Relaxed structures: Y3PtAuAgIn3

One point defect at a time was put into Y3PtAuAgIn3: Ag-on-In antisite; In interstitial; H interstitial. The perfect cell has 27 atoms. Its lattice was held, and the atoms relaxed.

A neutral Ag-on-In antisite in Y3PtAuAgIn3 (P3), 27-atom cell, relaxed in r2SCAN:
27
Lattice="3.9253 -6.7987 -3.7755 -7.8505 0 -3.7755 3.9253 6.7987 -3.7755" pbc="T T T"
In 2.903 -0.471 -9.466
In -1.046 2.714 -9.45
In -1.827 -2.266 -9.43
Pt 0.005 -0.001 -9.439
Y -2.369 -5.145 -7.595
Y 1.535 1.695 -7.552
Y -3.173 4.66 -7.584
Ag -3.912 -2.274 -7.521
Ag 3.922 -2.26 -7.524
Y 0.738 -2.169 -7.546
Y -2.268 0.468 -7.528
Y 5.587 0.455 -7.545
Au -0.005 -4.531 -5.658
In 2.858 -4.069 -5.652
In -1.82 -2.285 -5.668
Ag -5.003 -0.414 -5.689
Pt -0.001 0.001 -5.656
Au -3.907 2.287 -5.673
Au 3.926 2.271 -5.658
In -1.019 2.747 -5.661
In 2.059 4.502 -5.664
In 2.901 -0.459 -5.615
Ag -3.928 -2.257 -3.835
Y -2.29 0.458 -3.802
Y 0.738 -2.145 -3.745
Y 1.54 1.684 -3.735
Pt -0.069 0.003 -1.893

A neutral Ag-on-In antisite in Y3PtAuAgIn3 (P3), 27-atom cell, relaxed in PBEsol:
27
Lattice="3.8927 -6.7423 -3.7294 -7.7854 0 -3.7294 3.8927 6.7423 -3.7294" pbc="T T T"
In -1.812 -2.25 -9.314
In 2.877 -0.462 -9.345
Pt 0.005 -0.004 -9.322
In -1.042 2.685 -9.331
Y -2.352 -5.092 -7.498
Y 0.736 -2.157 -7.453
Y 5.541 0.445 -7.453
Y 1.518 1.689 -7.459
Y -3.14 4.622 -7.493
Ag -3.881 -2.253 -7.424
Ag 3.891 -2.244 -7.437
Y -2.259 0.455 -7.434
Au -0.002 -4.495 -5.583
In 2.836 -4.037 -5.581
In -1.798 -2.267 -5.594
In 2.875 -0.451 -5.552
Ag -4.964 -0.404 -5.617
Pt 0 0 -5.588
Au -3.877 2.27 -5.607
Au 3.894 2.251 -5.591
In -1.018 2.718 -5.598
In 2.05 4.466 -5.601
Ag -3.898 -2.235 -3.788
Y -2.279 0.45 -3.758
Y 0.745 -2.127 -3.698
Y 1.525 1.677 -3.693
Pt -0.065 0.005 -1.873

A neutral In interstitial in Y3PtAuAgIn3 (P3), 27-atom cell, relaxed in r2SCAN:
{"group": "R3", "cell": {"a": 13.597, "c": 11.326}, "sites": [["Ag", "9b", 0.0005, 0.668, 0.9862], ["Au", "3a", 0, 0, 0.1834], ["Au", "3a", 0, 0, 0.7241], ["Au", "3a", 0, 0, 0.9462], ["In", "3a", 0, 0, 0.4823], ["In", "9b", 0.1749, 0.7505, 0.1554], ["In", "9b", 0.1806, 0.7485, 0.8193], ["In", "9b", 0.1822, 0.7484, 0.4834], ["Pt", "9b", 0.0008, 0.3325, 0.8193], ["Y", "9b", 0.0682, 0.2127, 0.3183], ["Y", "9b", 0.0733, 0.2259, 0.9895], ["Y", "9b", 0.0736, 0.2247, 0.6499]]}

A neutral In interstitial in Y3PtAuAgIn3 (P3), 27-atom cell, relaxed in PBEsol:
{"group": "R3", "cell": {"a": 13.485, "c": 11.188}, "sites": [["Ag", "9b", 0.0005, 0.6659, 0.6518], ["Au", "3a", 0, 0, 0.1933], ["Au", "3a", 0, 0, 0.7312], ["Au", "3a", 0, 0, 0.957], ["In", "3a", 0, 0, 0.4825], ["In", "9b", 0.1756, 0.7506, 0.1548], ["In", "9b", 0.1819, 0.7483, 0.8168], ["In", "9b", 0.1828, 0.7486, 0.483], ["Pt", "9b", 0.0002, 0.3346, 0.4848], ["Y", "9b", 0.0695, 0.2143, 0.3185], ["Y", "9b", 0.0738, 0.2236, 0.649], ["Y", "9b", 0.0747, 0.2281, 0.9866]]}

A neutral H interstitial in Y3PtAuAgIn3 (P3), 27-atom cell, relaxed in r2SCAN:
{"group": "R3", "cell": {"a": 13.597, "c": 11.326}, "sites": [["Ag", "9b", 0.0007, 0.3336, 0.9886], ["Au", "9b", 0.0004, 0.6669, 0.1552], ["H", "3a", 0, 0, 0.9877], ["In", "9b", 0.1772, 0.4211, 0.1563], ["In", "9b", 0.1775, 0.4213, 0.4883], ["In", "9b", 0.1778, 0.4223, 0.821], ["Pt", "3a", 0, 0, 0.1529], ["Pt", "3a", 0, 0, 0.4899], ["Pt", "3a", 0, 0, 0.8227], ["Y", "9b", 0.0616, 0.8719, 0.3222], ["Y", "9b", 0.0624, 0.871, 0.6552], ["Y", "9b", 0.0641, 0.8666, 0.988]]}

A neutral H interstitial in Y3PtAuAgIn3 (P3), 27-atom cell, relaxed in PBEsol:
{"group": "R3", "cell": {"a": 13.485, "c": 11.188}, "sites": [["Ag", "9b", 0.0006, 0.3335, 0.9886], ["Au", "9b", 0.0003, 0.6669, 0.1552], ["H", "3a", 0, 0, 0.9878], ["In", "9b", 0.1776, 0.4213, 0.1563], ["In", "9b", 0.1781, 0.4218, 0.4881], ["In", "9b", 0.1783, 0.4226, 0.8212], ["Pt", "3a", 0, 0, 0.1542], ["Pt", "3a", 0, 0, 0.4899], ["Pt", "3a", 0, 0, 0.8215], ["Y", "9b", 0.0624, 0.8719, 0.3225], ["Y", "9b", 0.0631, 0.871, 0.6549], ["Y", "9b", 0.0645, 0.867, 0.988]]}
